Relaxed structures from a DFT study of C on S's site in MoS2 (R3m)

They can include metastable forms and reference structures, such as a clean host or a free molecule. Learned potentials proposed many of the starting structures, and made any amorphous part.

A periodic cell (CMo16S31, charge -2), relaxed in r2SCAN+rVV10:
48
Lattice="6.3508 -3.6667 -6.1949 0 7.3333 -6.1949 6.3508 3.6667 6.1949" pbc="T T T"
S 4.796 0.958 -7.761
S 7.908 0.958 -7.762
S 3.213 3.676 -7.755
S 9.491 3.676 -7.756
S 4.775 6.372 -7.76
S 7.928 6.372 -7.761
C 6.353 3.667 -7.235
Mo 6.352 1.913 -6.171
Mo 4.858 4.525 -6.19
Mo 7.847 4.526 -6.188
Mo 6.352 7.322 -6.212
S 6.352 -1.832 -4.666
S 3.177 3.668 -4.659
S 9.528 3.668 -4.659
S 1.584 6.419 -4.665
S 4.764 6.407 -4.659
S 7.941 6.407 -4.659
S 11.12 6.419 -4.665
S 4.762 0.922 -4.648
S 7.942 0.921 -4.648
S 6.353 3.656 -4.48
S 3.171 1.833 -1.582
S 6.352 1.811 -1.585
S 9.533 1.834 -1.582
S 4.754 4.59 -1.581
S 7.95 4.589 -1.581
S 6.353 7.328 -1.59
Mo 3.168 -0.001 -0.022
Mo 9.535 -0.001 -0.023
Mo 4.767 2.748 -0.035
Mo 7.937 2.748 -0.035
Mo 1.585 2.759 -0.022
Mo 11.12 2.76 -0.022
Mo 3.171 5.5 -0.018
Mo 6.352 5.498 -0.031
Mo 9.533 5.501 -0.017
Mo 4.782 8.251 -0.02
Mo 7.922 8.251 -0.02
S 3.178 1.837 1.52
S 6.352 1.83 1.527
S 9.526 1.837 1.52
S 4.766 4.578 1.525
S 7.938 4.578 1.525
S 6.352 7.32 1.54
S 4.759 2.749 4.619
S 7.944 2.749 4.619
S 6.352 5.51 4.62
Mo 6.352 3.667 6.167

A periodic cell (CMo16S31), relaxed in r2SCAN+rVV10:
48
Lattice="6.3508 -3.6667 -6.1949 0 7.3333 -6.1949 6.3508 3.6667 6.1949" pbc="T T T"
S 4.78 0.947 -7.771
S 7.922 0.947 -7.771
S 3.215 3.665 -7.77
S 9.488 3.666 -7.77
S 4.786 6.388 -7.768
S 7.917 6.389 -7.768
C 6.352 3.669 -7.038
Mo 6.351 1.839 -6.179
Mo 4.769 4.579 -6.173
Mo 7.932 4.579 -6.173
S 6.352 -1.837 -4.691
S 4.74 0.892 -4.664
S 7.963 0.893 -4.664
S 3.148 3.657 -4.659
S 9.554 3.657 -4.66
S 1.585 6.42 -4.691
S 4.758 6.45 -4.658
S 7.945 6.449 -4.659
S 11.119 6.42 -4.69
S 6.351 3.663 -4.559
S 3.182 1.833 -1.605
S 6.352 1.828 -1.6
S 9.521 1.833 -1.604
S 4.76 4.586 -1.6
S 7.944 4.586 -1.599
S 6.351 7.333 -1.6
Mo 6.351 5.499 -0.05
Mo 3.183 0.002 -0.041
Mo 6.351 0.006 -0.031
Mo 9.52 0.002 -0.04
Mo 1.595 2.75 -0.044
Mo 11.108 2.75 -0.044
Mo 4.765 2.75 -0.049
Mo 7.938 2.75 -0.049
Mo 3.181 5.498 -0.035
Mo 9.522 5.498 -0.034
Mo 4.761 8.242 -0.04
Mo 7.941 8.242 -0.041
S 3.179 1.835 1.508
S 6.351 1.845 1.512
S 9.524 1.835 1.508
S 4.772 4.577 1.512
S 7.931 4.578 1.512
S 6.352 7.329 1.506
S 4.754 2.744 4.596
S 7.949 2.744 4.596
S 6.351 5.508 4.593
Mo 6.351 3.667 6.14

A periodic cell (CMo16S31, charge -1, atomic moments summing to 0.7 μB), relaxed in r2SCAN+rVV10:
48
Lattice="6.3508 -3.6667 -6.1949 0 7.3333 -6.1949 6.3508 3.6667 6.1949" pbc="T T T"
S 4.79 0.954 -7.759
S 7.913 0.954 -7.759
S 3.22 3.668 -7.757
S 9.485 3.668 -7.757
S 4.786 6.378 -7.758
S 7.918 6.378 -7.758
C 6.352 3.671 -7.175
Mo 6.352 1.886 -6.169
Mo 4.817 4.552 -6.172
Mo 7.887 4.552 -6.172
S 6.352 -1.835 -4.671
S 4.753 0.909 -4.651
S 7.951 0.909 -4.651
S 3.167 3.659 -4.652
S 9.537 3.659 -4.653
S 1.587 6.418 -4.671
S 4.765 6.428 -4.653
S 7.939 6.428 -4.653
S 11.117 6.418 -4.671
S 6.352 3.662 -4.512
S 3.176 1.832 -1.586
S 6.352 1.821 -1.586
S 9.528 1.832 -1.586
S 4.757 4.587 -1.584
S 7.947 4.586 -1.584
S 6.352 7.332 -1.584
Mo 3.18 -0.002 -0.025
Mo 6.352 0 -0.018
Mo 9.524 -0.002 -0.025
Mo 4.766 2.749 -0.036
Mo 7.938 2.749 -0.036
Mo 1.589 2.755 -0.026
Mo 11.115 2.755 -0.026
Mo 3.176 5.497 -0.02
Mo 6.352 5.497 -0.034
Mo 9.527 5.497 -0.019
Mo 4.764 8.245 -0.023
Mo 7.94 8.245 -0.023
S 3.179 1.835 1.521
S 6.352 1.839 1.526
S 9.525 1.835 1.521
S 4.769 4.577 1.525
S 7.935 4.577 1.525
S 6.352 7.326 1.526
S 4.755 2.744 4.615
S 7.949 2.744 4.614
S 6.352 5.508 4.613
Mo 6.352 3.666 6.161

A periodic cell (CMo16S31, charge -2), relaxed in r2SCAN+rVV10:
48
Lattice="6.3508 -3.6667 -6.1949 0 7.3333 -6.1949 6.3508 3.6667 6.1949" pbc="T T T"
Mo 6.353 3.667 -12.369
S 6.354 3.658 -7.913
S 6.353 -1.832 -7.731
S 3.178 3.671 -7.732
S 9.525 3.671 -7.73
S 1.586 6.418 -7.729
S 4.768 6.406 -7.736
S 7.938 6.404 -7.734
S 11.119 6.417 -7.728
Mo 4.766 -0.909 -6.185
Mo 7.941 -0.909 -6.185
Mo 3.178 1.834 -6.185
Mo 9.527 1.834 -6.183
Mo 6.353 1.915 -6.229
Mo 4.859 4.524 -6.205
Mo 7.845 4.525 -6.201
Mo 3.171 7.335 -6.182
Mo 6.353 7.325 -6.18
Mo 9.535 7.334 -6.18
C 6.351 3.663 -5.156
S 6.353 -1.821 -4.631
S 4.797 0.956 -4.64
S 7.907 0.954 -4.639
S 3.213 3.675 -4.636
S 9.493 3.675 -4.634
S 1.597 6.419 -4.625
S 4.774 6.373 -4.636
S 7.931 6.374 -4.633
S 11.11 6.419 -4.623
S 1.595 4.59 -1.553
S 11.112 4.589 -1.553
S 3.181 1.836 -1.533
S 6.353 1.83 -1.535
S 9.526 1.835 -1.532
S 4.77 4.579 -1.534
S 7.936 4.579 -1.536
S 6.352 7.321 -1.545
Mo 4.768 2.747 0.023
Mo 7.939 2.748 0.023
Mo 6.353 5.497 0.023
Mo 4.782 8.252 0.017
Mo 7.924 8.252 0.015
S 3.174 1.834 1.574
S 6.353 1.819 1.578
S 9.533 1.835 1.574
S 4.757 4.587 1.573
S 7.95 4.587 1.573
S 6.354 7.328 1.585

A periodic cell (CMo16S31), relaxed in r2SCAN+rVV10:
48
Lattice="6.3508 -3.6667 -6.1949 0 7.3333 -6.1949 6.3508 3.6667 6.1949" pbc="T T T"
Mo 6.352 3.668 -12.338
S 6.352 3.665 -7.823
S 6.352 -1.835 -7.699
S 1.589 6.42 -7.697
S 11.115 6.42 -7.697
Mo 4.755 -0.917 -6.154
Mo 7.948 -0.917 -6.153
Mo 3.17 1.83 -6.167
Mo 6.351 1.835 -6.215
Mo 9.533 1.83 -6.166
Mo 1.59 4.575 -6.157
Mo 4.767 4.582 -6.214
Mo 7.936 4.582 -6.214
Mo 11.113 4.576 -6.156
Mo 3.184 7.338 -6.151
Mo 6.352 7.342 -6.16
Mo 9.519 7.338 -6.151
C 6.352 3.669 -5.359
S 6.351 -1.824 -4.595
S 4.778 0.947 -4.623
S 7.925 0.946 -4.623
S 3.213 3.665 -4.622
S 9.491 3.665 -4.622
S 1.596 6.41 -4.597
S 4.785 6.39 -4.617
S 7.918 6.39 -4.617
S 11.107 6.411 -4.597
S 4.758 -0.882 -1.532
S 7.946 -0.883 -1.532
S 3.183 1.835 -1.508
S 6.352 1.847 -1.512
S 9.521 1.834 -1.508
S 1.613 4.557 -1.534
S 4.777 4.574 -1.515
S 7.926 4.573 -1.515
S 11.091 4.557 -1.534
S 3.204 7.326 -1.536
S 6.351 7.329 -1.509
S 9.5 7.326 -1.537
Mo 7.937 2.75 0.05
Mo 6.352 5.499 0.048
Mo 4.766 2.751 0.05
S 3.183 1.836 1.608
S 6.352 1.831 1.604
S 9.521 1.836 1.607
S 4.761 4.587 1.599
S 7.943 4.587 1.599
S 6.352 7.333 1.599

A periodic cell (CMo16S31, charge -1, atomic moments summing to 0.7 μB), relaxed in r2SCAN+rVV10:
48
Lattice="6.3508 -3.6667 -6.1949 0 7.3333 -6.1949 6.3508 3.6667 6.1949" pbc="T T T"
Mo 6.353 3.667 -12.364
S 6.353 3.664 -7.882
S 6.353 -1.833 -7.726
S 1.591 6.416 -7.723
S 11.115 6.416 -7.723
Mo 4.762 -0.912 -6.179
Mo 7.944 -0.912 -6.179
Mo 3.174 1.83 -6.185
Mo 6.353 1.886 -6.231
Mo 1.59 4.579 -6.178
Mo 4.819 4.551 -6.222
Mo 7.886 4.551 -6.22
Mo 11.116 4.579 -6.177
Mo 3.183 7.333 -6.177
Mo 6.353 7.336 -6.18
Mo 9.523 7.332 -6.176
C 6.352 3.669 -5.218
S 6.353 -1.823 -4.624
S 4.79 0.953 -4.641
S 7.915 0.953 -4.641
S 3.219 3.667 -4.638
S 9.487 3.667 -4.638
S 1.599 6.412 -4.622
S 4.785 6.379 -4.636
S 7.92 6.379 -4.635
S 11.107 6.412 -4.621
S 1.604 4.576 -1.551
S 11.103 4.576 -1.551
S 4.768 -0.906 -1.546
S 7.938 -0.906 -1.545
S 3.182 1.834 -1.53
S 6.353 1.841 -1.533
S 9.524 1.834 -1.529
S 4.775 4.576 -1.534
S 7.931 4.575 -1.534
S 3.186 7.327 -1.546
S 6.353 7.326 -1.532
S 9.519 7.327 -1.547
Mo 4.767 2.749 0.027
Mo 7.939 2.749 0.028
Mo 3.18 5.497 0.011
Mo 6.353 5.497 0.027
S 3.178 1.833 1.58
S 6.353 1.826 1.581
S 9.528 1.833 1.58
S 4.76 4.586 1.578
S 7.946 4.586 1.578
S 6.353 7.333 1.579

A periodic cell (CMo32S63, charge -2), relaxed in r2SCAN+rVV10:
96
Lattice="-12.7017 0 0 -6.3508 -11 0 -6.3508 -3.6667 12.3898" pbc="T T T"
Mo -9.526 -11 0.007
Mo -6.351 -10.999 0.004
Mo -14.29 -8.25 0.005
Mo -4.765 -8.25 0.006
Mo -11.115 -8.25 0.005
Mo -7.938 -8.25 0.007
Mo -15.879 -5.499 0.011
Mo -12.702 -5.5 0.004
Mo -9.526 -5.498 0.01
Mo -6.351 -5.5 0.006
Mo -11.114 -2.748 0.007
Mo -7.939 -2.75 0.005
Mo -4.763 -2.75 0.007
Mo -1.588 -2.748 0.007
Mo -9.528 -0.001 0.006
Mo -6.352 -0.002 0.01
S -15.878 -9.167 1.561
S -12.702 -9.167 1.562
S -9.526 -9.167 1.562
S -6.351 -9.172 1.566
S -14.289 -6.417 1.563
S -11.114 -6.416 1.562
S -7.937 -6.418 1.564
S -4.766 -6.419 1.563
S -12.702 -3.666 1.561
S -9.527 -3.664 1.564
S -6.352 -3.667 1.562
S -3.174 -3.664 1.564
S -11.119 -0.913 1.566
S -7.942 -0.918 1.564
S -4.761 -0.918 1.564
S -1.583 -0.913 1.566
S -12.701 -11.005 4.634
S -14.292 -8.254 4.646
S -11.109 -8.254 4.646
S -15.88 -5.5 4.633
S -12.7 -5.496 4.646
S -9.525 -5.502 4.64
S -6.35 -5.512 4.643
S -7.946 -2.748 4.643
S -4.757 -2.749 4.645
S -15.917 -10.992 4.652
S -9.484 -10.994 4.65
S -17.474 -8.294 4.651
S -7.924 -8.297 4.651
S -14.258 -2.719 4.654
S -11.146 -2.716 4.655
C -19.054 -11 5.169
Mo -15.883 -12.832 6.198
Mo -19.055 -12.742 6.234
Mo -20.551 -10.139 6.224
Mo -17.561 -10.14 6.221
Mo -14.279 -10.081 6.197
Mo -11.123 -10.084 6.197
Mo -19.052 -7.343 6.197
Mo -15.868 -7.327 6.197
Mo -12.701 -7.335 6.196
Mo -9.531 -7.336 6.197
Mo -17.465 -4.587 6.193
Mo -14.294 -4.591 6.198
Mo -11.116 -4.587 6.197
Mo -7.939 -4.586 6.192
Mo -15.873 -1.834 6.198
Mo -6.352 -1.834 6.193
S -14.289 -8.251 7.746
S -11.113 -8.253 7.746
S -12.702 -5.5 7.746
S -9.524 -5.501 7.747
S -6.352 -5.507 7.746
S -7.941 -2.752 7.747
S -4.762 -2.751 7.746
S -15.882 -10.998 7.75
S -12.702 -11.008 7.756
S -9.523 -11 7.753
S -17.463 -8.259 7.751
S -7.937 -8.26 7.754
S -15.882 -5.499 7.756
S -14.29 -2.753 7.757
S -11.116 -2.75 7.757
S -19.054 -11.006 7.927
S -22.228 -12.833 10.841
S -19.052 -12.837 10.842
S -15.877 -12.833 10.841
S -12.702 -12.832 10.84
S -20.643 -10.082 10.843
S -17.462 -10.082 10.842
S -14.29 -10.082 10.842
S -11.113 -10.082 10.842
S -19.052 -7.333 10.841
S -15.877 -7.334 10.841
S -12.701 -7.334 10.841
S -9.526 -7.334 10.843
S -17.464 -4.584 10.84
S -14.289 -4.583 10.841
S -11.114 -4.583 10.843
S -7.939 -4.583 10.84

A periodic cell (CMo32S63), relaxed in r2SCAN+rVV10:
96
Lattice="-12.7017 0 0 -6.3508 -11 0 -6.3508 -3.6667 12.3898" pbc="T T T"
Mo -19.052 -10.999 0.006
Mo -15.877 -10.999 0.012
Mo -12.702 -11.001 0.013
Mo -9.526 -10.999 0.012
Mo -17.465 -8.249 0.012
Mo -14.29 -8.25 0.01
Mo -11.113 -8.249 0.01
Mo -7.938 -8.249 0.012
Mo -15.878 -5.499 0.013
Mo -12.701 -5.499 0.01
Mo -9.525 -5.498 0.013
Mo -6.351 -5.499 0.014
Mo -14.289 -2.749 0.012
Mo -11.114 -2.749 0.012
Mo -7.938 -2.749 0.014
Mo -4.763 -2.749 0.014
S -15.877 -9.166 1.565
S -12.702 -9.166 1.564
S -9.526 -9.166 1.565
S -6.351 -9.172 1.567
S -14.289 -6.416 1.564
S -11.114 -6.416 1.564
S -7.938 -6.418 1.568
S -4.763 -6.418 1.568
S -12.702 -3.665 1.565
S -9.528 -3.665 1.568
S -6.351 -3.666 1.568
S -3.174 -3.665 1.568
S -11.119 -0.913 1.567
S -7.94 -0.915 1.568
S -4.761 -0.915 1.568
S -1.582 -0.913 1.567
S -12.702 -11.003 4.634
S -14.297 -8.254 4.635
S -11.107 -8.254 4.635
S -15.881 -5.498 4.634
S -12.702 -5.492 4.635
S -9.523 -5.498 4.635
S -6.351 -5.501 4.636
S -7.94 -2.749 4.636
S -4.762 -2.749 4.636
S -15.913 -11.002 4.656
S -9.491 -11.003 4.655
S -17.485 -8.279 4.656
S -7.918 -8.279 4.655
S -14.275 -2.718 4.654
S -11.129 -2.718 4.655
C -19.053 -10.999 5.361
Mo -19.053 -12.814 6.243
Mo -20.625 -10.093 6.244
Mo -17.482 -10.093 6.244
Mo -14.291 -10.09 6.191
Mo -11.112 -10.09 6.191
Mo -15.883 -7.332 6.191
Mo -12.702 -7.334 6.184
Mo -9.52 -7.332 6.191
Mo -6.351 -7.327 6.198
Mo -14.294 -4.579 6.191
Mo -11.109 -4.579 6.191
Mo -7.937 -4.583 6.188
Mo -4.765 -4.582 6.188
Mo -9.521 -1.836 6.198
Mo -6.351 -1.835 6.188
Mo -3.181 -1.836 6.198
S -12.702 -11.002 7.741
S -14.29 -8.25 7.74
S -11.114 -8.25 7.739
S -15.879 -5.499 7.741
S -12.702 -5.5 7.739
S -9.525 -5.499 7.74
S -6.351 -5.491 7.749
S -7.931 -2.754 7.748
S -4.771 -2.754 7.749
S -15.854 -11.009 7.762
S -9.55 -11.01 7.762
S -17.461 -8.224 7.763
S -7.942 -8.224 7.763
S -14.31 -2.766 7.761
S -11.094 -2.766 7.761
S -19.053 -11.001 7.872
S -22.229 -12.833 10.847
S -19.052 -12.836 10.848
S -15.876 -12.833 10.847
S -12.702 -12.83 10.845
S -20.643 -10.081 10.848
S -17.462 -10.081 10.848
S -14.288 -10.081 10.848
S -11.115 -10.081 10.848
S -19.053 -7.331 10.847
S -15.876 -7.332 10.848
S -12.702 -7.332 10.849
S -9.528 -7.332 10.849
S -17.462 -4.584 10.845
S -14.289 -4.584 10.848
S -11.114 -4.584 10.848
S -7.941 -4.584 10.845

A periodic cell (CMo32S63, charge -1, atomic moments summing to 0.7 μB), relaxed in r2SCAN+rVV10:
96
Lattice="-12.7017 0 0 -6.3508 -11 0 -6.3508 -3.6667 12.3898" pbc="T T T"
Mo -15.877 -10.999 0.011
Mo -12.702 -11 0.013
Mo -9.526 -10.999 0.011
Mo -6.351 -10.999 0.005
Mo -17.465 -8.249 0.01
Mo -14.29 -8.249 0.009
Mo -11.114 -8.249 0.009
Mo -7.938 -8.249 0.011
Mo -15.878 -5.498 0.013
Mo -12.702 -5.499 0.009
Mo -9.525 -5.498 0.013
Mo -6.351 -5.499 0.012
Mo -14.289 -2.748 0.011
Mo -11.114 -2.748 0.011
Mo -7.939 -2.749 0.012
Mo -4.763 -2.749 0.012
S -15.878 -9.166 1.564
S -12.702 -9.165 1.565
S -9.526 -9.166 1.564
S -6.351 -9.172 1.566
S -14.289 -6.416 1.565
S -11.114 -6.416 1.565
S -7.938 -6.417 1.567
S -4.764 -6.417 1.567
S -12.702 -3.665 1.564
S -9.528 -3.664 1.567
S -6.351 -3.666 1.567
S -3.174 -3.664 1.567
S -11.119 -0.913 1.566
S -7.941 -0.915 1.567
S -4.761 -0.915 1.567
S -1.582 -0.912 1.566
S -12.702 -11 4.64
S -14.297 -8.254 4.643
S -11.107 -8.254 4.643
S -15.878 -5.5 4.64
S -12.702 -5.491 4.642
S -9.526 -5.499 4.64
S -6.351 -5.505 4.641
S -7.943 -2.747 4.641
S -4.759 -2.747 4.641
S -15.923 -10.999 4.654
S -9.48 -10.999 4.654
S -17.487 -8.29 4.654
S -7.916 -8.29 4.654
S -14.265 -2.71 4.654
S -11.138 -2.71 4.654
C -19.053 -10.997 5.223
Mo -19.052 -12.776 6.241
Mo -20.589 -10.113 6.24
Mo -17.517 -10.113 6.24
Mo -14.296 -10.087 6.196
Mo -11.108 -10.087 6.195
Mo -15.884 -7.337 6.196
Mo -12.701 -7.333 6.19
Mo -9.52 -7.336 6.196
Mo -6.351 -7.331 6.201
Mo -14.289 -4.576 6.195
Mo -11.113 -4.576 6.195
Mo -7.938 -4.583 6.192
Mo -4.763 -4.583 6.192
Mo -15.878 -1.834 6.201
Mo -9.525 -1.835 6.201
Mo -6.351 -1.834 6.192
S -12.702 -11 7.745
S -14.291 -8.251 7.743
S -11.112 -8.251 7.743
S -15.877 -5.5 7.745
S -12.702 -5.498 7.743
S -9.526 -5.499 7.744
S -15.871 -11.006 7.761
S -9.533 -11.006 7.761
S -17.467 -8.24 7.762
S -7.937 -8.24 7.762
S -6.351 -5.495 7.75
S -14.299 -2.753 7.762
S -11.105 -2.753 7.762
S -7.935 -2.752 7.75
S -4.766 -2.752 7.75
S -19.053 -11 7.893
S -22.229 -12.833 10.845
S -19.052 -12.836 10.847
S -15.876 -12.833 10.845
S -12.702 -12.83 10.843
S -20.643 -10.08 10.847
S -17.462 -10.081 10.847
S -14.289 -10.081 10.846
S -11.114 -10.081 10.846
S -19.053 -7.331 10.845
S -15.876 -7.332 10.846
S -12.701 -7.332 10.847
S -9.527 -7.332 10.847
S -17.463 -4.583 10.843
S -14.289 -4.583 10.847
S -11.114 -4.583 10.847
S -7.941 -4.583 10.844

A periodic cell (CMo16S31), relaxed in HSE06:
48
Lattice="6.3508 -3.6667 -6.1949 0 7.3333 -6.1949 6.3508 3.6667 6.1949" pbc="T T T"
S 4.78 0.948 -7.752
S 7.921 0.948 -7.752
S 3.215 3.666 -7.751
S 9.488 3.667 -7.751
S 4.786 6.389 -7.749
S 7.917 6.39 -7.749
C 6.352 3.669 -7.019
Mo 6.352 1.838 -6.179
Mo 4.77 4.579 -6.173
Mo 7.933 4.578 -6.173
S 6.352 -1.837 -4.71
S 4.74 0.892 -4.683
S 7.963 0.893 -4.683
S 3.148 3.657 -4.678
S 9.554 3.657 -4.679
S 1.585 6.42 -4.71
S 4.758 6.45 -4.677
S 7.945 6.449 -4.678
S 11.119 6.42 -4.709
S 6.351 3.663 -4.578
S 3.181 1.834 -1.586
S 6.351 1.828 -1.581
S 9.521 1.834 -1.585
S 4.759 4.586 -1.581
S 7.943 4.587 -1.58
S 6.351 7.334 -1.58
Mo 6.352 5.498 -0.05
Mo 3.184 0.001 -0.041
Mo 6.352 0.005 -0.031
Mo 9.52 0.002 -0.04
Mo 1.596 2.749 -0.044
Mo 4.766 2.749 -0.049
Mo 7.939 2.749 -0.049
Mo 11.109 2.749 -0.044
Mo 3.181 5.497 -0.035
Mo 9.522 5.497 -0.034
Mo 4.762 8.241 -0.04
Mo 7.942 8.241 -0.041
S 3.179 1.835 1.489
S 6.351 1.845 1.493
S 9.524 1.835 1.489
S 4.772 4.577 1.493
S 7.931 4.578 1.493
S 6.352 7.329 1.487
S 4.753 2.745 4.615
S 7.948 2.745 4.615
S 6.351 5.509 4.612
Mo 6.352 3.666 6.14

A periodic cell (CMo16S31, charge -1, net moment 1 μB), relaxed in HSE06:
48
Lattice="6.3508 -3.6667 -6.1949 0 7.3333 -6.1949 6.3508 3.6667 6.1949" pbc="T T T"
S 4.79 0.955 -7.74
S 7.913 0.955 -7.74
S 3.219 3.668 -7.738
S 9.484 3.669 -7.737
S 4.785 6.379 -7.739
S 7.918 6.379 -7.739
C 6.352 3.671 -7.156
Mo 6.352 1.885 -6.169
Mo 4.818 4.551 -6.172
Mo 7.887 4.551 -6.172
S 6.352 -1.835 -4.69
S 4.753 0.909 -4.67
S 7.951 0.909 -4.67
S 3.167 3.659 -4.672
S 9.537 3.659 -4.672
S 1.587 6.418 -4.69
S 4.765 6.428 -4.672
S 7.939 6.428 -4.672
S 11.117 6.418 -4.69
S 6.352 3.662 -4.531
S 3.175 1.833 -1.567
S 6.351 1.822 -1.567
S 9.528 1.833 -1.566
S 4.756 4.587 -1.565
S 7.946 4.587 -1.565
S 6.352 7.333 -1.565
Mo 3.181 -0.003 -0.025
Mo 6.352 0 -0.018
Mo 9.524 -0.003 -0.025
Mo 4.766 2.748 -0.036
Mo 7.938 2.748 -0.036
Mo 1.59 2.754 -0.026
Mo 11.115 2.754 -0.026
Mo 3.177 5.497 -0.02
Mo 6.352 5.496 -0.034
Mo 9.528 5.497 -0.019
Mo 4.765 8.245 -0.023
Mo 7.94 8.245 -0.023
S 3.179 1.835 1.502
S 6.352 1.839 1.507
S 9.525 1.835 1.502
S 4.769 4.577 1.506
S 7.935 4.577 1.506
S 6.352 7.326 1.507
S 4.755 2.745 4.634
S 7.948 2.745 4.633
S 6.351 5.509 4.632
Mo 6.352 3.665 6.161

A periodic cell (CMo16S31, charge -2), relaxed in HSE06:
48
Lattice="6.3508 -3.6667 -6.1949 0 7.3333 -6.1949 6.3508 3.6667 6.1949" pbc="T T T"
S 6.351 -1.822 -7.749
S 4.798 0.96 -7.742
S 7.905 0.96 -7.742
S 3.215 3.677 -7.74
S 9.488 3.676 -7.74
S 4.773 6.37 -7.744
S 7.929 6.37 -7.744
C 6.352 3.666 -7.227
Mo 6.352 1.918 -6.167
Mo 4.869 4.519 -6.191
Mo 7.837 4.519 -6.189
Mo 6.352 7.317 -6.215
S 6.352 -1.832 -4.682
S 4.762 0.922 -4.667
S 7.942 0.922 -4.667
S 3.181 3.67 -4.681
S 9.524 3.669 -4.682
S 1.583 6.422 -4.68
S 4.764 6.403 -4.682
S 7.94 6.403 -4.682
S 11.121 6.421 -4.681
S 6.353 3.655 -4.495
S 1.591 -0.914 -1.557
S 3.169 1.834 -1.561
S 6.351 1.811 -1.562
S 9.534 1.834 -1.561
S 4.752 4.59 -1.559
S 7.951 4.59 -1.559
S 6.352 7.332 -1.568
Mo 3.164 -0.003 -0.021
Mo 9.54 -0.003 -0.021
Mo 4.765 2.745 -0.034
Mo 7.94 2.745 -0.034
Mo 1.583 2.758 -0.02
Mo 11.121 2.758 -0.019
Mo 3.17 5.5 -0.018
Mo 6.352 5.498 -0.031
Mo 9.535 5.501 -0.018
Mo 4.779 8.256 -0.02
Mo 7.926 8.257 -0.02
S 3.177 1.835 1.504
S 6.352 1.827 1.504
S 9.527 1.835 1.504
S 4.765 4.579 1.504
S 7.939 4.579 1.504
S 6.352 7.324 1.517
S 4.76 2.752 4.638
Mo 6.352 3.668 6.17

A periodic cell (CMo16S31), relaxed in DD-RSH-CAM:
48
Lattice="6.3508 -3.6667 -6.1949 0 7.3333 -6.1949 6.3508 3.6667 6.1949" pbc="T T T"
S 4.78 0.948 -7.751
S 7.921 0.948 -7.752
S 3.214 3.666 -7.75
S 9.488 3.667 -7.75
S 4.786 6.389 -7.749
S 7.917 6.39 -7.749
C 6.352 3.669 -7.019
Mo 6.352 1.838 -6.179
Mo 4.77 4.579 -6.173
Mo 7.933 4.578 -6.173
S 6.352 -1.837 -4.71
S 4.74 0.892 -4.683
S 7.963 0.893 -4.684
S 3.148 3.657 -4.679
S 9.554 3.657 -4.679
S 1.585 6.42 -4.71
S 4.758 6.45 -4.678
S 7.945 6.449 -4.678
S 11.119 6.42 -4.71
S 6.351 3.663 -4.579
S 3.181 1.834 -1.586
S 6.351 1.828 -1.58
S 9.521 1.834 -1.585
S 4.759 4.587 -1.58
S 7.943 4.587 -1.58
S 6.351 7.334 -1.58
Mo 6.352 5.498 -0.05
Mo 3.184 0.001 -0.041
Mo 6.352 0.005 -0.031
Mo 9.52 0.002 -0.04
Mo 1.596 2.749 -0.044
Mo 4.766 2.749 -0.049
Mo 7.939 2.749 -0.049
Mo 11.109 2.749 -0.044
Mo 3.181 5.497 -0.035
Mo 9.522 5.497 -0.034
Mo 4.762 8.241 -0.04
Mo 7.942 8.241 -0.041
S 3.179 1.835 1.488
S 6.351 1.845 1.493
S 9.524 1.835 1.489
S 4.772 4.577 1.492
S 7.931 4.578 1.493
S 6.352 7.329 1.487
S 4.753 2.745 4.615
S 7.948 2.745 4.615
S 6.351 5.509 4.613
Mo 6.352 3.666 6.14

A periodic cell (CMo16S31, charge -1, net moment 1 μB), relaxed in DD-RSH-CAM:
48
Lattice="6.3508 -3.6667 -6.1949 0 7.3333 -6.1949 6.3508 3.6667 6.1949" pbc="T T T"
S 4.79 0.955 -7.74
S 7.913 0.955 -7.74
S 3.219 3.668 -7.737
S 9.484 3.669 -7.737
S 4.785 6.379 -7.739
S 7.918 6.379 -7.739
C 6.352 3.671 -7.155
Mo 6.352 1.885 -6.169
Mo 4.818 4.551 -6.172
Mo 7.887 4.551 -6.172
S 6.352 -1.835 -4.691
S 4.753 0.909 -4.671
S 7.951 0.909 -4.671
S 3.167 3.659 -4.672
S 9.537 3.659 -4.672
S 1.587 6.418 -4.691
S 4.765 6.428 -4.672
S 7.939 6.428 -4.672
S 11.117 6.418 -4.69
S 6.352 3.662 -4.531
S 3.175 1.833 -1.566
S 6.351 1.822 -1.567
S 9.528 1.833 -1.566
S 4.756 4.587 -1.565
S 7.946 4.587 -1.565
S 6.352 7.333 -1.565
Mo 3.181 -0.003 -0.025
Mo 6.352 0 -0.018
Mo 9.524 -0.003 -0.025
Mo 4.766 2.748 -0.036
Mo 7.938 2.748 -0.036
Mo 1.59 2.754 -0.026
Mo 11.115 2.754 -0.026
Mo 3.177 5.497 -0.02
Mo 6.352 5.496 -0.034
Mo 9.528 5.497 -0.019
Mo 4.765 8.245 -0.023
Mo 7.94 8.245 -0.023
S 3.179 1.835 1.501
S 6.352 1.839 1.507
S 9.525 1.835 1.501
S 4.769 4.577 1.506
S 7.935 4.577 1.506
S 6.352 7.326 1.506
S 4.755 2.745 4.634
S 7.948 2.745 4.634
S 6.351 5.509 4.633
Mo 6.352 3.665 6.161
